Relaxed structures: BaFCl

Films of BaFCl with (100) faces were cut to different thicknesses. Each has the bulk's composition, and bare surfaces. The in-plane lattice was held at the bulk's, and all atoms relaxed.

The (100) surface of BaFCl (P4/nmm), 4.3 Å film, relaxed in r2SCAN (VASP):
6
Lattice="4.4 0 0 0 7.2287 0 0 0 15.1703" pbc="T T F"
Cl 0 2.703 6.154
F 2.2 6.774 6.565
Ba 0 5.605 7.084
Ba 2.2 1.623 8.086
F 0 0.455 8.605
Cl 2.2 4.526 9.016

The (100) surface of BaFCl (P4/nmm), 4.3 Å film, relaxed in PBEsol (GPAW):
6
Lattice="4.3584 0 0 0 7.1866 0 0 0 15.1703" pbc="T T F"
Cl 0 2.705 6.15
F 2.179 6.725 6.556
Ba 0 5.56 7.119
Ba 2.179 1.627 8.051
F 0 0.462 8.614
Cl 2.179 4.481 9.02
